Relaxed structures: Nb2W2S7Se

Shear strain was applied to Nb2W2S7Se between [1-100] and [0001]. The strain is the decrease of the right angle between them, in hundredths of a radian. Only the atoms relaxed in the strained cells.

Nb2W2S7Se (P3m1), relaxed in r2SCAN+D3(BJ) (VASP):
{"group": "P3m1", "cell": {"a": 3.26, "c": 24.708}, "sites": [["Nb", "1a", 0, 0, 0.8784], ["Nb", "1c", "2/3", "1/3", 0.6195], ["S", "1a", 0, 0, 0.0642], ["S", "1a", 0, 0, 0.188], ["S", "1a", 0, 0, 0.5567], ["S", "1c", "2/3", "1/3", 0.3114], ["S", "1c", "2/3", "1/3", 0.4352], ["S", "1c", "2/3", "1/3", 0.8147], ["S", "1c", "2/3", "1/3", 0.9421], ["Se", "1a", 0, 0, 0.6904], ["W", "1a", 0, 0, 0.3733], ["W", "1c", "2/3", "1/3", 0.1261]]}

Nb2W2S7Se (P3m1), relaxed in rev-vdW-DF2 (VASP):
{"group": "P3m1", "cell": {"a": 3.257, "c": 24.703}, "sites": [["Nb", "1a", 0, 0, 0.8785], ["Nb", "1c", "2/3", "1/3", 0.6193], ["S", "1a", 0, 0, 0.0634], ["S", "1a", 0, 0, 0.1886], ["S", "1a", 0, 0, 0.5559], ["S", "1c", "2/3", "1/3", 0.3107], ["S", "1c", "2/3", "1/3", 0.4359], ["S", "1c", "2/3", "1/3", 0.8142], ["S", "1c", "2/3", "1/3", 0.9429], ["Se", "1a", 0, 0, 0.6912], ["W", "1a", 0, 0, 0.3733], ["W", "1c", "2/3", "1/3", 0.1261]]}

Nb2W2S7Se (P3m1), +1.8% shear strain between [1-100] and [0001], relaxed in r2SCAN+D3(BJ) (VASP):
{"group": "Cm", "cell": {"a": 5.647, "b": 3.26, "c": 24.707, "beta": 91.03}, "sites": [["Nb", "2a", 0, 0, 0.8783], ["Nb", "2a", 0.3323, 0, 0.6195], ["S", "2a", 0.0029, 0, 0.1881], ["S", "2a", 0.3288, 0, 0.8147], ["S", "2a", 0.3312, 0, 0.3114], ["S", "2a", 0.338, 0, 0.9421], ["S", "2a", 0.3406, 0, 0.4352], ["S", "2a", 0.4935, 0.5, 0.0643], ["S", "2a", 0.4944, 0.5, 0.5567], ["Se", "2a", 0.0042, 0, 0.6904], ["W", "2a", 0.0025, 0, 0.3733], ["W", "2a", 0.3316, 0, 0.1262]]}

Nb2W2S7Se (P3m1), +1.8% shear strain between [1-100] and [0001], relaxed in rev-vdW-DF2 (VASP):
{"group": "Cm", "cell": {"a": 5.641, "b": 3.257, "c": 24.701, "beta": 91.03}, "sites": [["Nb", "2a", 0.0001, 0, 0.8785], ["Nb", "2a", 0.3325, 0, 0.6193], ["S", "2a", 0.0037, 0, 0.1886], ["S", "2a", 0.3288, 0, 0.8142], ["S", "2a", 0.33, 0, 0.3108], ["S", "2a", 0.3382, 0, 0.9429], ["S", "2a", 0.3396, 0, 0.436], ["S", "2a", 0.4942, 0.5, 0.0634], ["S", "2a", 0.4946, 0.5, 0.5558], ["Se", "2a", 0.0044, 0, 0.6912], ["W", "2a", 0.0015, 0, 0.3734], ["W", "2a", 0.3323, 0, 0.126]]}

Nb2W2S7Se (P3m1), +3.6% shear strain between [1-100] and [0001], relaxed in r2SCAN+D3(BJ) (VASP):
{"group": "Cm", "cell": {"a": 5.648, "b": 3.26, "c": 24.71, "beta": 92.06}, "sites": [["Nb", "2a", 0.0016, 0, 0.8782], ["Nb", "2a", 0.3273, 0, 0.6196], ["S", "2a", 0.0036, 0, 0.1881], ["S", "2a", 0.3257, 0, 0.8146], ["S", "2a", 0.3336, 0, 0.3113], ["S", "2a", 0.3444, 0, 0.942], ["S", "2a", 0.3526, 0, 0.4352], ["S", "2a", 0.4847, 0.5, 0.0643], ["S", "2a", 0.4848, 0.5, 0.5568], ["Se", "2a", 0.0045, 0, 0.6905], ["W", "2a", 0.0098, 0, 0.3732], ["W", "2a", 0.3275, 0, 0.1262]]}

Nb2W2S7Se (P3m1), +3.6% shear strain between [1-100] and [0001], relaxed in rev-vdW-DF2 (VASP):
{"group": "Cm", "cell": {"a": 5.642, "b": 3.257, "c": 24.704, "beta": 92.06}, "sites": [["Nb", "2a", 0.0014, 0, 0.8784], ["Nb", "2a", 0.3274, 0, 0.6194], ["S", "2a", 0.0035, 0, 0.1887], ["S", "2a", 0.3253, 0, 0.8141], ["S", "2a", 0.3338, 0, 0.3106], ["S", "2a", 0.3443, 0, 0.9429], ["S", "2a", 0.353, 0, 0.4358], ["S", "2a", 0.4843, 0.5, 0.0635], ["S", "2a", 0.4847, 0.5, 0.5559], ["Se", "2a", 0.0047, 0, 0.6913], ["W", "2a", 0.0101, 0, 0.3732], ["W", "2a", 0.3273, 0, 0.1261]]}

Nb2W2S7Se (P3m1), +5.4% shear strain between [1-100] and [0001], relaxed in r2SCAN+D3(BJ) (VASP):
{"group": "Cm", "cell": {"a": 5.649, "b": 3.26, "c": 24.715, "beta": 93.09}, "sites": [["Nb", "2a", 0.0222, 0, 0.8779], ["Nb", "2a", 0.3225, 0, 0.6195], ["S", "2a", 0.3311, 0, 0.3113], ["S", "2a", 0.3411, 0, 0.8142], ["S", "2a", 0.3598, 0, 0.4352], ["S", "2a", 0.37, 0, 0.9417], ["S", "2a", 0.4615, 0.5, 0.0646], ["S", "2a", 0.475, 0.5, 0.5568], ["S", "2a", 0.4902, 0.5, 0.1885], ["Se", "2a", 0.0053, 0, 0.6905], ["W", "2a", 0.0121, 0, 0.3732], ["W", "2a", 0.3092, 0, 0.1266]]}

Nb2W2S7Se (P3m1), +5.4% shear strain between [1-100] and [0001], relaxed in rev-vdW-DF2 (VASP):
{"group": "Cm", "cell": {"a": 5.643, "b": 3.257, "c": 24.709, "beta": 93.09}, "sites": [["Nb", "2a", 0.0263, 0, 0.8781], ["Nb", "2a", 0.3184, 0, 0.6194], ["S", "2a", 0.3309, 0, 0.3105], ["S", "2a", 0.3449, 0, 0.8137], ["S", "2a", 0.36, 0, 0.4358], ["S", "2a", 0.3744, 0, 0.9425], ["S", "2a", 0.4613, 0.5, 0.0639], ["S", "2a", 0.4706, 0.5, 0.5559], ["S", "2a", 0.4904, 0.5, 0.1892], ["Se", "2a", 0.0016, 0, 0.6913], ["W", "2a", 0.012, 0, 0.3732], ["W", "2a", 0.3093, 0, 0.1265]]}
